Ga2Al2BP5 (Cm)

This crystal was modelled from Ga2Al3P5 (Cm; itself made from AlP by substitution) by replacing 33.3% of the Al by B in an ordered pattern.

How was it computed?
The geometry is from r2SCAN (VASP, 520 eV cutoff) under symmetry constraints. Single-point runs followed with the hybrid HSE06 (VASP). Values from PBEsol (VASP) follow a separate relaxation.

Computing times, on virtual CPUs of a shared Intel Xeon server
Method | k-points | One run
r2SCAN (VASP) | 6×6×6 | 4.4 min on 2 CPUs
PBEsol (VASP) | 6×6×6 | 3.5 min on 1 CPU
SCAN (VASP) | 6×6×6 | 7 min on 2 CPUs
MN15-L (VASP) | 6×6×6 | 12 min on 6 CPUs
HSE06 (VASP) | 4×4×4 | 6.8 min on 16 CPUs
One run is the wall time to compute the 10-atom cell from scratch, at fixed geometry with those k-points, plus any analysis of its bands, orbitals and charges, which differs between methods.

The formation energy's elemental references include orthorhombic P. Optical values are for the mean permittivity over polarisations, from direct transitions, broadened by 0.1 eV or more, and lack excitons, local fields and phonons. They have a k-mesh of their own (8×8×8), which can leave them a few per cent off. For HSE06 they come from the transitions of r2SCAN, all moved by the difference between the direct gaps, which can jump by a few tenths of an eV where that gap changes its k-point or its bands. The onset of absorption is not the band gap. In tests on known crystals, it was typically 23% too low in PBEsol and 8% too low in r2SCAN, but 9% too high with the hybrid HSE06.

What does the calculation predict?
Method | Band gap (eV) | Formation energy (eV/atom) | Volume per atom (Å³) | Onset of strong absorption (10 per μm), in eV
r2SCAN | 1.32 | −0.484 | 18.43 | 3.45
HSE06 | 1.82 | n/a | n/a | 3.93
PBEsol | 0.92 | −0.366 | 18.30 | 2.98

In r2SCAN the gap is indirect; the valence edge is mainly P p. The tight-binding model GFN1-xTB disagrees on the volume per atom, giving 19.78 Å³. The hybrid DD-r2SCANH in the program VASP has no result, as it needs a permittivity, and no sound one was reached.

What is known of its stability?
At 0 K, the machine-learned potential PET-OMat-S finds no imaginary vibration in a supercell of 40 atoms. Its r2SCAN energy of mixing from Ga2Al3P5 and Ga2B3P5 in the Cm structure is +60 meV/atom.

Where are the atoms?
The crystal is monoclinic (Cm). Its primitive cell in extended XYZ format, in Å:
10
Lattice="0 -3.7118 0 6.1815 1.8559 0.0247 1.7122 1.8559 8.0389" pbc="T T T"
B 5.626 0 3.264
Al 5.112 1.856 6.323
Al 2.208 0 4.769
P 5.14 1.856 2.282
P 4.581 0 4.971
P 2.326 0 0.372
P 1.421 -1.856 3.571
P 7.373 1.856 6.907
Ga 6.186 1.856 0.169
Ga 2.848 -1.856 1.679